Relaxed structures: Pb2ZrTiO6

Hydrostatic pressure was applied to Pb2ZrTiO6. The atoms and the lattice relaxed at each pressure.

Pb2ZrTiO6 (Amm2), at 5 GPa, relaxed in PBEsol (VASP):
{"group": "Amm2", "cell": {"a": 3.988, "b": 7.947, "c": 8.176}, "sites": [["O", "2a", 0, 0, 0.5131], ["O", "2a", 0, 0, 0.9969], ["O", "2b", 0.5, 0, 0.2296], ["O", "2b", 0.5, 0, 0.7454], ["O", "4e", 0.5, 0.2411, 0.0008], ["Pb", "4d", 0, 0.237, 0.1938], ["Ti", "2b", 0.5, 0, 0.9642], ["Zr", "2b", 0.5, 0, 0.4714]]}

Pb2ZrTiO6 (Amm2), at 10 GPa, relaxed in PBEsol (VASP):
{"group": "Amm2", "cell": {"a": 3.95, "b": 7.884, "c": 8.071}, "sites": [["O", "2a", 0, 0, 0.5146], ["O", "2a", 0, 0, 0.9947], ["O", "2b", 0.5, 0, 0.2263], ["O", "2b", 0.5, 0, 0.7433], ["O", "4e", 0.5, 0.2416, 0.9996], ["Pb", "4d", 0, 0.2405, 0.1981], ["Ti", "2b", 0.5, 0, 0.9657], ["Zr", "2b", 0.5, 0, 0.4701]]}

Pb2ZrTiO6 (Amm2), at 15 GPa, relaxed in PBEsol (VASP):
{"group": "Amm2", "cell": {"a": 3.912, "b": 7.825, "c": 7.997}, "sites": [["O", "2a", 0, 0, 0.5166], ["O", "2a", 0, 0, 0.9924], ["O", "2b", 0.5, 0, 0.2238], ["O", "2b", 0.5, 0, 0.7415], ["O", "4e", 0.5, 0.2419, 0.9987], ["Pb", "4d", 0, 0.2436, 0.2017], ["Ti", "2b", 0.5, 0, 0.9663], ["Zr", "2b", 0.5, 0, 0.4685]]}
